Relaxed structures: Sn7Ge6Si3

One point defect at a time was put into Sn7Ge6Si3: Sn-on-Ge antisite (site 5 of 6); Sn vacancy (site 6 of 7); Sn vacancy (site 7 of 7). The perfect cell has 48 atoms. Its lattice was held, and the atoms relaxed.

A neutral Sn-on-Ge antisite (site 5 of 6) in Sn7Ge6Si3 (P3m1), 48-atom cell, relaxed in r2SCAN:
{"group": "P31m", "cell": {"a": 7.351, "c": 28.122}, "sites": [["Ge", "1a", 0, 0, 0.281], ["Ge", "1a", 0, 0, 0.7054], ["Ge", "1a", 0, 0, 0.9682], ["Ge", "2b", "1/3", "2/3", 0.0619], ["Ge", "2b", "1/3", "2/3", 0.2821], ["Ge", "2b", "1/3", "2/3", 0.7035], ["Ge", "2b", "1/3", "2/3", 0.9741], ["Ge", "3c", 0, 0.3328, 0.577], ["Ge", "3c", 0, 0.6671, 0.3079], ["Si", "1a", 0, 0, 0.1952], ["Si", "2b", "1/3", "2/3", 0.1968], ["Si", "3c", 0, 0.337, 0.1729], ["Si", "3c", 0, 0.3502, 0.0881], ["Sn", "1a", 0, 0, 0.0612], ["Sn", "1a", 0, 0, 0.4444], ["Sn", "1a", 0, 0, 0.544], ["Sn", "1a", 0, 0, 0.7989], ["Sn", "2b", "1/3", "2/3", 0.4444], ["Sn", "2b", "1/3", "2/3", 0.5442], ["Sn", "2b", "1/3", "2/3", 0.7964], ["Sn", "3c", 0, 0.3318, 0.6714], ["Sn", "3c", 0, 0.6626, 0.9397], ["Sn", "3c", 0, 0.663, 0.8394], ["Sn", "3c", 0, 0.6669, 0.402]]}

A neutral Sn-on-Ge antisite (site 5 of 6) in Sn7Ge6Si3 (P3m1), 48-atom cell, relaxed in PBEsol:
{"group": "P31m", "cell": {"a": 7.318, "c": 28.059}, "sites": [["Ge", "1a", 0, 0, 0.2798], ["Ge", "1a", 0, 0, 0.7058], ["Ge", "1a", 0, 0, 0.9697], ["Ge", "2b", "1/3", "2/3", 0.0633], ["Ge", "2b", "1/3", "2/3", 0.2811], ["Ge", "2b", "1/3", "2/3", 0.7035], ["Ge", "2b", "1/3", "2/3", 0.9753], ["Ge", "3c", 0, 0.3329, 0.5768], ["Ge", "3c", 0, 0.6673, 0.3064], ["Si", "1a", 0, 0, 0.1938], ["Si", "2b", "1/3", "2/3", 0.1957], ["Si", "3c", 0, 0.337, 0.1733], ["Si", "3c", 0, 0.3507, 0.0887], ["Sn", "1a", 0, 0, 0.063], ["Sn", "1a", 0, 0, 0.4442], ["Sn", "1a", 0, 0, 0.5435], ["Sn", "1a", 0, 0, 0.7992], ["Sn", "2b", "1/3", "2/3", 0.4441], ["Sn", "2b", "1/3", "2/3", 0.5437], ["Sn", "2b", "1/3", "2/3", 0.7964], ["Sn", "3c", 0, 0.3315, 0.6712], ["Sn", "3c", 0, 0.6625, 0.8406], ["Sn", "3c", 0, 0.6626, 0.9408], ["Sn", "3c", 0, 0.667, 0.4005]]}

A neutral Sn vacancy (site 6 of 7) in Sn7Ge6Si3 (P3m1), 48-atom cell, relaxed in r2SCAN:
{"group": "P31m", "cell": {"a": 7.351, "c": 28.122}, "sites": [["Ge", "1a", 0, 0, 0.0624], ["Ge", "1a", 0, 0, 0.2811], ["Ge", "1a", 0, 0, 0.7031], ["Ge", "1a", 0, 0, 0.9744], ["Ge", "2b", "1/3", "2/3", 0.0622], ["Ge", "2b", "1/3", "2/3", 0.2859], ["Ge", "2b", "1/3", "2/3", 0.7016], ["Ge", "2b", "1/3", "2/3", 0.9743], ["Ge", "3c", 0, 0.3179, 0.573], ["Ge", "3c", 0, 0.6736, 0.3119], ["Si", "1a", 0, 0, 0.1962], ["Si", "2b", "1/3", "2/3", 0.1993], ["Si", "3c", 0, 0.3343, 0.1736], ["Si", "3c", 0, 0.3344, 0.0883], ["Sn", "1a", 0, 0, 0.5263], ["Sn", "1a", 0, 0, 0.7963], ["Sn", "2b", "1/3", "2/3", 0.4417], ["Sn", "2b", "1/3", "2/3", 0.5433], ["Sn", "2b", "1/3", "2/3", 0.7952], ["Sn", "3c", 0, 0.3313, 0.6679], ["Sn", "3c", 0, 0.6655, 0.8401], ["Sn", "3c", 0, 0.6666, 0.9412], ["Sn", "3c", 0, 0.7422, 0.4072]]}

A neutral Sn vacancy (site 6 of 7) in Sn7Ge6Si3 (P3m1), 48-atom cell, relaxed in PBEsol:
{"group": "P31m", "cell": {"a": 7.318, "c": 28.059}, "sites": [["Ge", "1a", 0, 0, 0.0636], ["Ge", "1a", 0, 0, 0.2817], ["Ge", "1a", 0, 0, 0.7032], ["Ge", "1a", 0, 0, 0.9751], ["Ge", "2b", "1/3", "2/3", 0.0633], ["Ge", "2b", "1/3", "2/3", 0.2869], ["Ge", "2b", "1/3", "2/3", 0.7001], ["Ge", "2b", "1/3", "2/3", 0.9752], ["Ge", "3c", 0, 0.3132, 0.5713], ["Ge", "3c", 0, 0.6736, 0.3127], ["Si", "1a", 0, 0, 0.1965], ["Si", "2b", "1/3", "2/3", 0.2], ["Si", "3c", 0, 0.3344, 0.0892], ["Si", "3c", 0, 0.3345, 0.1747], ["Sn", "1a", 0, 0, 0.5213], ["Sn", "1a", 0, 0, 0.7964], ["Sn", "2b", "1/3", "2/3", 0.441], ["Sn", "2b", "1/3", "2/3", 0.5424], ["Sn", "2b", "1/3", "2/3", 0.7939], ["Sn", "3c", 0, 0.3293, 0.6664], ["Sn", "3c", 0, 0.6639, 0.8403], ["Sn", "3c", 0, 0.6663, 0.9415], ["Sn", "3c", 0, 0.7461, 0.4081]]}

A neutral Sn vacancy (site 7 of 7) in Sn7Ge6Si3 (P3m1), 48-atom cell, relaxed in r2SCAN:
{"group": "P31m", "cell": {"a": 7.351, "c": 28.122}, "sites": [["Ge", "1a", 0, 0, 0.3214], ["Ge", "2b", "1/3", "2/3", 0.3096], ["Ge", "3c", 0, 0.3264, 0.2854], ["Ge", "3c", 0, 0.3321, 0.7023], ["Ge", "3c", 0, 0.3334, 0.9748], ["Ge", "3c", 0, 0.3335, 0.0628], ["Ge", "3c", 0, 0.667, 0.5733], ["Si", "3c", 0, 0.3319, 0.1991], ["Si", "3c", 0, 0.6667, 0.0889], ["Si", "3c", 0, 0.6669, 0.1744], ["Sn", "1a", 0, 0, 0.8405], ["Sn", "1a", 0, 0, 0.9416], ["Sn", "2b", "1/3", "2/3", 0.4048], ["Sn", "2b", "1/3", "2/3", 0.8403], ["Sn", "2b", "1/3", "2/3", 0.9415], ["Sn", "3c", 0, 0.2536, 0.4375], ["Sn", "3c", 0, 0.3319, 0.5388], ["Sn", "3c", 0, 0.333, 0.7958], ["Sn", "3c", 0, 0.665, 0.6683]]}

A neutral Sn vacancy (site 7 of 7) in Sn7Ge6Si3 (P3m1), 48-atom cell, relaxed in PBEsol:
{"group": "P31m", "cell": {"a": 7.318, "c": 28.059}, "sites": [["Ge", "1a", 0, 0, 0.3244], ["Ge", "2b", "1/3", "2/3", 0.3096], ["Ge", "3c", 0, 0.3246, 0.2864], ["Ge", "3c", 0, 0.3318, 0.7016], ["Ge", "3c", 0, 0.3334, 0.0641], ["Ge", "3c", 0, 0.3334, 0.9758], ["Ge", "3c", 0, 0.6676, 0.572], ["Si", "3c", 0, 0.3315, 0.1998], ["Si", "3c", 0, 0.6665, 0.1756], ["Si", "3c", 0, 0.6666, 0.09], ["Sn", "1a", 0, 0, 0.841], ["Sn", "1a", 0, 0, 0.9422], ["Sn", "2b", "1/3", "2/3", 0.4047], ["Sn", "2b", "1/3", "2/3", 0.8407], ["Sn", "2b", "1/3", "2/3", 0.942], ["Sn", "3c", 0, 0.2493, 0.4352], ["Sn", "3c", 0, 0.3325, 0.5365], ["Sn", "3c", 0, 0.3329, 0.7953], ["Sn", "3c", 0, 0.6647, 0.6671]]}
